Relaxed structures: Y2ScInN4

In Y2ScInN4, one In atom in 4 was replaced by Ti, Ge or Pb. All runs used one cell of 32 atoms, in which the atoms and the lattice relaxed.

Ti substituting for In in Y2ScInN4 (I-4m2), 1 in 4, relaxed in PBE:
32
Lattice="4.7839 -4.7839 -0.0078 -4.7856 -4.7856 0 0.0084 4.7772 -9.3383" pbc="T T T"
N -2.667 -0.007 -9.278
N 2.465 -0.008 -9.272
N -0.003 -4.786 -7.123
N -0.044 -0.015 -7.087
N -2.389 -2.394 -7.023
Y 0.005 -2.398 -7.01
N 2.399 -2.382 -7.026
Sc -2.427 -0.007 -7.017
Sc 2.455 -0.006 -7.046
Y 0.005 2.399 -7.021
N -2.397 -0.003 -4.776
N 2.397 -0.003 -4.771
Y 0.004 -4.788 -4.667
In -2.386 -2.398 -4.679
In 2.395 -2.393 -4.682
Y 0.005 -0.003 -4.694
N 0.004 -7.19 -4.585
N 0.004 -2.395 -4.59
Y -2.391 -4.787 -2.351
Sc 0 -7.22 -2.344
N -0.008 -4.837 -2.274
Y 2.406 -4.788 -2.34
N -2.375 -2.394 -2.335
N 2.398 -2.396 -2.338
Sc 0.001 -2.337 -2.315
N 0.007 -0.01 -2.238
N 0 -7.459 -0.083
N -0.001 -2.328 -0.089
Y -2.391 -7.175 -0.011
Ti -4.677 -4.677 -0.007
In 0.099 -4.685 -0.011
Y -2.373 -2.373 -0.007

Ge substituting for In in Y2ScInN4 (I-4m2), 1 in 4, relaxed in PBE:
32
Lattice="4.8173 -4.7714 -0.0103 -4.8189 -4.7729 0.0105 0.0213 4.7723 -9.464" pbc="T T T"
Y 2.397 -2.366 -9.453
In 0.055 -0.028 -9.452
Y -2.368 -2.414 -9.442
N -2.641 0.008 -9.385
N 2.327 0.015 -9.366
N -2.405 -2.396 -7.097
Y 0.015 -2.413 -7.106
N 2.409 -2.392 -7.111
Sc -2.366 0.012 -7.059
N -0.172 0.018 -7.076
Sc 2.539 0.008 -7.096
Y 0.019 2.41 -7.09
N -0.118 -4.773 -6.986
N -2.41 0.001 -4.789
N 2.394 -0.003 -4.801
Y 0.011 -4.776 -4.697
In -2.407 -2.389 -4.724
In 2.417 -2.383 -4.732
Y 0.008 -0.002 -4.738
N 0.026 -7.163 -4.608
N 0.022 -2.369 -4.617
Y -2.409 -4.777 -2.371
N -0.011 -4.687 -2.352
Sc -0.081 -2.414 -2.373
Sc -0.066 -7.187 -2.336
Y 2.395 -4.769 -2.347
N -2.328 -2.38 -2.332
N 2.519 -2.388 -2.343
N 0.017 0.023 -2.303
Ge 0.154 -0.152 -0.179
N -0.023 -7.095 -0.088
N -0.019 -2.2 -0.083

Pb substituting for In in Y2ScInN4 (I-4m2), 1 in 4, relaxed in PBE:
{"group": "I-42m", "cell": {"a": 6.786, "c": 19.178}, "sites": [["In", "2b", 0, 0, 0.5], ["In", "4d", 0, 0.5, 0.25], ["N", "4e", 0, 0, 0.1307], ["N", "4e", 0, 0, 0.3721], ["N", "8h", 0, 0.5, 0.124], ["N", "8i", 0.2435, 0.2435, 0.495], ["N", "8i", 0.2498, 0.2498, 0.255], ["Pb", "2a", 0, 0, 0], ["Sc", "8i", 0.2485, 0.2485, 0.3732], ["Y", "4c", 0, 0.5, 0], ["Y", "4e", 0, 0, 0.2505], ["Y", "8i", 0.2496, 0.2496, 0.6262]]}
